Relaxed structures: HfTaAl2

In HfTaAl2, every Al atom was replaced by Mg, Si or Zn. Each began in the structure of HfTaAl2, and the atoms and the lattice relaxed within its symmetry.

HfTaAl2 (P4/mmm), relaxed in PBEsol (our DFT code):
{"group": "P4/mmm", "cell": {"a": 4.092, "c": 4.12}, "sites": [["Al", "2e", 0, 0.5, 0.5], ["Hf", "1a", 0, 0, 0], ["Ta", "1c", 0.5, 0.5, 0]]}

HfTaAl2 (P4/mmm), relaxed in OFR2 (VASP):
{"group": "P4/mmm", "cell": {"a": 4.091, "c": 4.125}, "sites": [["Al", "2e", 0, 0.5, 0.5], ["Hf", "1a", 0, 0, 0], ["Ta", "1c", 0.5, 0.5, 0]]}

HfTaAl2 (P4/mmm), relaxed in optB88-vdW (SIESTA):
{"group": "P4/mmm", "cell": {"a": 4.132, "c": 4.182}, "sites": [["Al", "2e", 0, 0.5, 0.5], ["Hf", "1a", 0, 0, 0], ["Ta", "1c", 0.5, 0.5, 0]]}

HfTaMg2 (P4/mmm), relaxed in PBEsol (our DFT code):
{"group": "P4/mmm", "cell": {"a": 4.139, "c": 4.566}, "sites": [["Hf", "1a", 0, 0, 0], ["Mg", "2e", 0, 0.5, 0.5], ["Ta", "1c", 0.5, 0.5, 0]]}

HfTaMg2 (P4/mmm), relaxed in OFR2 (VASP):
{"group": "P4/mmm", "cell": {"a": 4.151, "c": 4.543}, "sites": [["Hf", "1a", 0, 0, 0], ["Mg", "2e", 0, 0.5, 0.5], ["Ta", "1c", 0.5, 0.5, 0]]}

HfTaSi2 (P4/mmm), unstable to distortion according to a learned potential, relaxed in r2SCAN (our DFT code):
{"group": "P4/mmm", "cell": {"a": 4.112, "c": 3.808}, "sites": [["Hf", "1a", 0, 0, 0], ["Si", "2e", 0, 0.5, 0.5], ["Ta", "1c", 0.5, 0.5, 0]]}

HfTaSi2 (P4/mmm), unstable to distortion according to a learned potential, relaxed in PBEsol (our DFT code):
{"group": "P4/mmm", "cell": {"a": 4.102, "c": 3.778}, "sites": [["Hf", "1a", 0, 0, 0], ["Si", "2e", 0, 0.5, 0.5], ["Ta", "1c", 0.5, 0.5, 0]]}

HfTaSi2 (P4/mmm), unstable to distortion according to a learned potential, relaxed in OFR2 (VASP):
{"group": "P4/mmm", "cell": {"a": 4.102, "c": 3.788}, "sites": [["Hf", "1a", 0, 0, 0], ["Si", "2e", 0, 0.5, 0.5], ["Ta", "1c", 0.5, 0.5, 0]]}

HfTaZn2 (P4/mmm), relaxed in PBEsol (our DFT code):
{"group": "P4/mmm", "cell": {"a": 4.102, "c": 3.879}, "sites": [["Hf", "1a", 0, 0, 0], ["Ta", "1c", 0.5, 0.5, 0], ["Zn", "2e", 0, 0.5, 0.5]]}

HfTaZn2 (P4/mmm), relaxed in OFR2 (VASP):
{"group": "P4/mmm", "cell": {"a": 4.108, "c": 3.875}, "sites": [["Hf", "1a", 0, 0, 0], ["Ta", "1c", 0.5, 0.5, 0], ["Zn", "2e", 0, 0.5, 0.5]]}

HfTaZn2 (P4/mmm), relaxed in optB88-vdW (SIESTA):
{"group": "P4/mmm", "cell": {"a": 4.114, "c": 3.937}, "sites": [["Hf", "1a", 0, 0, 0], ["Ta", "1c", 0.5, 0.5, 0], ["Zn", "2e", 0, 0.5, 0.5]]}

HfTaSi2 (P4/mmm), held on the lattice of HfTaAl2, relaxed in r2SCAN (our DFT code):
{"group": "P4/mmm", "cell": {"a": 4.112, "c": 4.14}, "sites": [["Hf", "1a", 0, 0, 0], ["Si", "2e", 0, 0.5, 0.5], ["Ta", "1c", 0.5, 0.5, 0]]}

HfTaSi2 (P4/mmm), held on the lattice of HfTaAl2, relaxed in PBEsol (our DFT code):
{"group": "P4/mmm", "cell": {"a": 4.092, "c": 4.12}, "sites": [["Hf", "1a", 0, 0, 0], ["Si", "2e", 0, 0.5, 0.5], ["Ta", "1c", 0.5, 0.5, 0]]}

HfTaSi2 (P4/mmm), held on the lattice of HfTaAl2, relaxed in OFR2 (VASP):
{"group": "P4/mmm", "cell": {"a": 4.091, "c": 4.125}, "sites": [["Hf", "1a", 0, 0, 0], ["Si", "2e", 0, 0.5, 0.5], ["Ta", "1c", 0.5, 0.5, 0]]}
